Relaxed structures: Pt3Ni5

One point defect at a time was put into Pt3Ni5: Pt vacancy (next to 10 Ni and 2 Pt); O interstitial. The perfect cell has 32 atoms. Its lattice was held, and the atoms relaxed.

A neutral Pt vacancy (next to 10 Ni and 2 Pt) in Pt3Ni5 (Cmmm), 32-atom cell, spin-polarized, relaxed in r2SCAN:
{"group": "Fmm2", "cell": {"a": 7.456, "b": 14.404, "c": 14.947}, "sites": [["Ni", "8b", 0.25, 0.25, 0.0001], ["Ni", "8c", 0, 0.1205, 0.2441], ["Ni", "8c", 0, 0.1237, 0.0007], ["Ni", "8c", 0, 0.1249, 0.7504], ["Ni", "8c", 0, 0.1249, 0.501], ["Ni", "8d", 0.2473, 0, 0.2491], ["Ni", "16e", 0.2449, 0.1226, 0.1256], ["Ni", "16e", 0.2494, 0.1248, 0.3753], ["Pt", "4a", 0, 0, 0.3667], ["Pt", "4a", 0, 0, 0.6307], ["Pt", "4a", 0, 0, 0.8722], ["Pt", "8b", 0.25, 0.25, 0.25], ["Pt", "8c", 0, 0.2467, 0.1195], ["Pt", "8c", 0, 0.2492, 0.3806], ["Pt", "8d", 0.2458, 0, 0.0025]]}

A neutral Pt vacancy (next to 10 Ni and 2 Pt) in Pt3Ni5 (Cmmm), 32-atom cell, spin-polarized, relaxed in PBEsol:
{"group": "Fmm2", "cell": {"a": 7.395, "b": 14.389, "c": 14.773}, "sites": [["Ni", "8b", 0.25, 0.25, 0.0002], ["Ni", "8c", 0, 0.1214, 0.246], ["Ni", "8c", 0, 0.1238, 0.5005], ["Ni", "8c", 0, 0.1246, 0.7499], ["Ni", "8c", 0, 0.1247, 0.0006], ["Ni", "8d", 0.2446, 0, 0.2482], ["Ni", "16e", 0.2444, 0.1229, 0.1255], ["Ni", "16e", 0.2496, 0.1244, 0.3751], ["Pt", "4a", 0, 0, 0.3694], ["Pt", "4a", 0, 0, 0.6303], ["Pt", "4a", 0, 0, 0.8705], ["Pt", "8b", 0.25, 0.25, 0.2496], ["Pt", "8c", 0, 0.2494, 0.1195], ["Pt", "8c", 0, 0.2495, 0.3802], ["Pt", "8d", 0.2418, 0, 0.0038]]}

A neutral O interstitial in Pt3Ni5 (Cmmm), 32-atom cell, spin-polarized, relaxed in r2SCAN:
33
Lattice="0 0 7.4564 7.2019 0 -3.7282 0 7.4736 3.7282" pbc="T T T"
Ni 0.043 0 -0.001
Pt 3.738 0 0
Ni 6.871 0 0
Ni 1.874 1.859 0.002
Ni 5.438 1.97 -0.001
Ni 3.647 3.728 0
Ni 5.479 5.544 -0.001
Ni 1.901 0.002 1.79
Ni 5.478 7.471 1.828
Ni 5.477 0.003 1.902
Pt 0.053 1.797 1.858
Pt 3.672 1.956 1.866
Ni 1.872 3.737 1.864
Ni 5.47 3.737 1.864
Pt 3.672 5.517 1.862
Pt 3.874 0 3.728
Ni 1.908 1.941 3.726
Ni 5.479 1.93 3.729
Ni 3.646 3.746 3.728
Pt 0.084 3.75 3.726
Ni 5.439 5.505 3.728
Ni 1.873 5.615 3.727
Pt 0.055 1.804 5.591
Pt 3.666 1.957 5.597
Ni 1.874 3.738 5.593
Ni 5.47 3.737 5.592
Pt 3.667 5.518 5.587
Pt 0.054 5.671 5.592
Pt 0.083 3.724 7.458
Ni 1.91 5.53 7.456
O 1.504 7.47 7.46
Pt 0.052 5.676 9.327
Ni 1.902 7.472 9.396

A neutral O interstitial in Pt3Ni5 (Cmmm), 32-atom cell, spin-polarized, relaxed in PBEsol:
33
Lattice="0 0 7.3953 7.1947 0 -3.6977 0 7.3867 3.6977" pbc="T T T"
Ni 5.458 0 -1.888
Ni 0.052 0 0
Pt 3.726 0 0
Ni 6.889 0 0
Ni 1.877 1.849 0
Ni 5.429 1.931 0
Ni 3.654 3.694 0
Ni 5.472 5.493 0
Ni 1.902 0 1.766
Pt 0.054 1.776 1.844
Pt 3.675 1.937 1.845
Ni 1.869 3.693 1.849
Ni 5.471 3.693 1.849
Ni 5.458 0 1.888
Pt 3.675 5.449 1.853
O 1.508 0.001 3.697
Pt 3.81 0 3.698
Ni 1.903 1.929 3.698
Ni 5.472 1.893 3.698
Pt 0.078 3.698 3.698
Ni 3.654 3.692 3.698
Ni 1.877 5.538 3.698
Ni 5.429 5.456 3.698
Ni 1.869 3.693 5.546
Ni 5.471 3.693 5.546
Pt 3.675 5.449 5.542
Pt 0.054 5.61 5.541
Ni 1.902 0 5.629
Pt 0.054 1.776 5.552
Pt 3.676 1.937 5.551
Pt 0.078 3.689 7.395
Ni 1.903 5.458 7.395
Pt 0.054 5.61 9.249
